Relaxed structures: Cr2SiTe6

The amount of Al in Cr2SiTe6 was varied, by putting it in place of one Cr atom in cells of 36 and 18 atoms. In each cell the atoms and the lattice relaxed.

Al substituting for Cr in Cr2SiTe6 (P-3m1), 12.5% Al, spin-polarized, relaxed in rev-vdW-DF2 (VASP):
{"group": "P3m1", "cell": {"a": 7.682, "c": 18.325}, "sites": [["Al", "1a", 0, 0, 0.1624], ["Cr", "1a", 0, 0, 0.8363], ["Cr", "3d", 0.5026, 0.0052, 0.1644], ["Cr", "3d", 0.5034, 0.0068, 0.8354], ["Si", "1a", 0, 0, 0.5], ["Si", "3d", 0.001, 0.5005, 0.5004], ["Te", "1b", "1/3", "2/3", 0.2451], ["Te", "1b", "1/3", "2/3", 0.5888], ["Te", "1b", "1/3", "2/3", 0.9164], ["Te", "1c", "2/3", "1/3", 0.0779], ["Te", "1c", "2/3", "1/3", 0.412], ["Te", "1c", "2/3", "1/3", 0.7502], ["Te", "3d", 0.1668, 0.3335, 0.7539], ["Te", "3d", 0.1673, 0.3347, 0.4123], ["Te", "3d", 0.1725, 0.3449, 0.0794], ["Te", "3d", 0.3326, 0.1663, 0.5884], ["Te", "3d", 0.3332, 0.1666, 0.9202], ["Te", "3d", 0.3416, 0.1708, 0.2493]]}
